Crystal record: Li2EuSiO4 (P3121)

The starting structure is Materials Project mp-14629.

VASP relaxed the atoms and the lattice in PBE+U, with PBE PAW potentials (Li_sv, O, Si, Eu), a 520 eV cutoff, Gaussian smearing of 0.05 eV, U = 6 eV on Eu f and 5×5×2 k-points along the computed cell's own vectors. The spins are collinear and spin–orbit coupling is left out, so no moment has an orbital part. An atom's moment is the part within a sphere round it, so the atoms' moments needn't add up to the cell's. In a test, a search of spin orders like the one below ended with antiparallel spins for three in four known antiferromagnets, and with parallel ones for seven in eight ferromagnets.

Computing times, on virtual CPUs of a shared server
Method | k-points | Work | Runs | Total CPU time
PBE+U (VASP) | 5×5×2 | 1 cell of 24 atoms, relaxed | 4 | 1.7 h
A total includes any relaxation, mostly from another method's geometry, and further runs for band edges, spin states, other properties or references, whose cells and meshes can differ.

The PBE+U formation energy is against the pure elements, each relaxed by the same method. It includes the fitted corrections of Wang et al. (2021) that the Materials Project uses: −0.687 eV for each O. In a test on known compounds, such values lay typically 0.05 eV per atom from measured enthalpies, and over 0.18 in one case of ten. It doesn't show whether the crystal is stable against other compounds.

The crystal is trigonal, P3121 (No. 152), with a = 5.075 Å, c = 12.557 Å. These and the sites are of the conventional cell, and the computed one has 24 atoms.

Element | Site | Position | Spin moment in PBE+U (μB)
Li | 6c | 0.4087, 0.0725, 0.0792 | 0.00
O | 6c | 0.7616, 0.0679, 0.0038 | −0.01
O | 6c | 0.4853, 0.0359, 0.4398 | −0.01
Si | 3a | 0.2773, 0, 1/3 | 0.00
Eu | 3b | 0, 0.4192, 0.1667 | 6.74

Property | Method and value
Net spin moment of the 24-atom cell | PBE+U gives 21.00 μB
Formation energy | PBE+U gives −3.014 eV/atom
Volume | PBE+U gives 11.67 Å³ per atom

In PBE+U the state given has parallel spins, and a gap at the computed k-points. Its spins started with sizes of 7 μB on Eu. The crystal was first relaxed from a start with parallel spins, and one other pattern of signs was then tried at that geometry. The first state is the one given. The other had antiparallel spins that don't cancel, with a net moment of 7.00 μB for this cell, and lay within 1 meV per atom of Eu of it, above or below. So small a difference leaves the true order open. The relaxation kept the symmetry of the atoms and their starting spins. Any distortions of under 0.02 Å were then averaged out.